K3CrGe2O7 (C2/c)

The starting structure is that of Cs3AlGe2O7 (C2/c), with Al replaced by Cr, and Cs replaced by K.

VASP relaxed the atoms and the lattice in PBE+U, with PBE PAW potentials (O, K_sv, Cr_pv, Ge_d), a 520 eV cutoff, Gaussian smearing of 0.05 eV, U = 3.7 eV on Cr d and 4×4×4 k-points along the computed cell's own vectors. r2SCAN was run once at that geometry, with no U, from the same starting spins. Its potential for Cr has the 3p shell in the core. The spins are collinear and spin–orbit coupling is left out, so no moment has an orbital part. An atom's moment is the part within a sphere round it, so the atoms' moments needn't add up to the cell's. In a test, such moments on V to Ni lay typically 0.2 to 0.4 μB from measured ordered moments. In a test, a search of spin orders like the one below ended with antiparallel spins for three in four known antiferromagnets, and with parallel ones for seven in eight ferromagnets.

Computing times, on virtual CPUs of a shared server
Method | k-points | Work | Runs | Total CPU time
PBE+U (VASP) | 4×4×4 | 1 cell of 26 atoms, relaxed | 7 | 10 h
r2SCAN (VASP) | 4×4×4 | 1 cell of 26 atoms, fixed geometry | 1 | 4.7 h
A total includes any relaxation, mostly from another method's geometry, and further runs for band edges, spin states, other properties or references, whose cells and meshes can differ.

A machine-learned potential finds that the relaxed structure, once disturbed, distorts and gains about 27 meV per atom or more. The PBE+U formation energy is against the pure elements, each relaxed by the same method but with no U on Cr. It includes the fitted corrections of Wang et al. (2021) that the Materials Project uses: −0.687 eV for each O and −1.999 eV for each Cr. In a test on known compounds, such values lay typically 0.05 eV per atom from measured enthalpies, and over 0.18 in one case of ten. It doesn't show whether the crystal is stable against other compounds.

The crystal is monoclinic (C2/c). Its 26-atom cell in extended XYZ format, in Å:
26
Lattice="4.352 -9.0228 -0.0863 4.352 9.0228 -0.0863 -4.2312 0 6.0684" pbc="T T T"
O -0.29 0.246 4.294
O 1.826 -0.246 1.26
O 3.339 2.361 2.752
O 2.647 0.246 4.636
O 1.49 6.298 2.755
O 1.134 -2.361 3.144
O -0.626 -6.298 5.789
O 1.223 -2.361 5.786
O 3.294 -2.845 1.431
O 4.763 -0.246 1.602
O 5.098 6.298 0.107
O 1.179 2.845 4.465
O 2.983 -6.298 3.141
O 3.25 2.361 0.11
K -1.119 -3.663 4.56
K 1.179 8.579 4.465
K 0.997 3.663 1.525
K 3.294 -8.579 1.431
K 3.476 -3.663 4.37
K 5.591 3.663 1.336
Cr 1.179 -0.966 4.465
Cr 3.294 0.966 1.431
Ge -0.445 2.027 4.498
Ge 2.803 2.027 4.432
Ge 1.67 -2.027 1.464
Ge 4.918 -2.027 1.397

Spin moments in μB, in the same order of atoms:
PBE+U: −0.02 0.02 0.02 −0.02 0.00 −0.02 0.00 −0.02 −0.01 0.02 0.00 0.01 0.00 0.02 0.00 0.00 0.00 0.00 0.00 0.00 2.92 −2.92 0.01 0.01 −0.01 −0.01
r2SCAN: −0.01 0.01 0.01 −0.01 0.00 −0.01 0.00 −0.01 −0.01 0.01 0.00 0.01 0.00 0.01 0.00 0.00 0.00 0.00 0.00 0.00 2.83 −2.83 0.01 0.01 −0.01 −0.01

Net spin moment of the 26-atom cell: PBE+U gives 0.00 μB, r2SCAN gives 0.00 μB
Formation energy: PBE+U gives −2.100 eV/atom
Volume: PBE+U gives 18.08 Å³ per atom

In PBE+U the state given has antiparallel spins that cancel, and a gap at the computed k-points. Its spins started with sizes of 4 μB on Cr. The crystal was first relaxed from a start with parallel spins, and one other pattern of signs was then tried at that geometry. That lay 1 meV per atom of Cr below the first state, so it was relaxed in its turn and is the one given. The first had parallel spins, with a net moment of 6.00 μB for this cell. So small a difference leaves the true order open. The relaxation kept the symmetry of the atoms and their starting spins. Any distortions of under 0.02 Å were then averaged out.